TaWIr6 (P4/mmm)

The starting structure is a calculated one from the Alexandria database (agm005812388).

How was it computed?
Structure relaxed by r2SCAN in our DFT code. Relaxed separately: PBEsol (our DFT code).

Computing times, on virtual CPUs of a shared AMD EPYC server
Method | k-points | One run
r2SCAN (our DFT code) | 7×7×10 | 63 s on 1 CPU
PBEsol (our DFT code) | 7×7×10 | 37 s on 1 CPU
r2SCAN+rVV10 (VASP) | 7×7×10 | not given
mBEEF (VASP) | 7×7×10 | not given
HSE06 (our DFT code) | 6×6×8 | 63 s on 6 CPUs
One run is the wall time to compute the 8-atom cell from scratch, at fixed geometry with those k-points, plus any analysis of its bands, orbitals and charges, which differs between methods.

The resistivity is only the part that phonons cause in a perfect, ordered crystal, by the Boltzmann equation with harmonic phonons and no thermal expansion. In tests, half of 74 compounds measured 1.1 to 2 times r2SCAN's value, or 1.2 to 2.1 times PBEsol's, in part from their defects. A quarter measured more, carbides often several times as much, and a few about a third less than was computed. Spin-orbit coupling is left out, and can matter with Ir or Ta or W: in tests with Ta, W, Re, Ir and Pt, leaving it out put the resistivity 4 to 36% low. The mean over directions is the inverse of the mean conductivity, and is near a polycrystal's value.

Where are the atoms?
The crystal is tetragonal (P4/mmm). Its primitive cell in JSON:
{"lattice_angstrom": [[5.4962, 0.0, 0.0], [0.0, 5.4962, 0.0], [0.0, 0.0, 3.881]], "species": ["Ta", "W", "Ir", "Ir", "Ir", "Ir", "Ir", "Ir"], "fractional": [[0.0, 0.0, 0.0], [0.5, 0.5, 0.0], [0.0, 0.5, 0.0], [0.5, 0.0, 0.0], [0.2537, 0.2537, 0.5], [0.7463, 0.7463, 0.5], [0.7463, 0.2537, 0.5], [0.2537, 0.7463, 0.5]]}

What does the calculation predict?
Formation energy (eV/atom): r2SCAN gives −0.523, PBEsol gives −0.494
Volume per atom (Å³): r2SCAN gives 14.65, PBEsol gives 14.49
Resistivity from phonons at 300 K (mean over directions), in μΩ cm: r2SCAN gives 10.69, PBEsol gives 10.10
Bulk modulus (GPa): PBEsol gives 368

It has no band gap in r2SCAN, and the states at the Fermi level are mainly Ir d. It has none in HSE06 either.

What is known of its stability?
At 0 K, r2SCAN finds no imaginary vibration in a supercell of 96 atoms.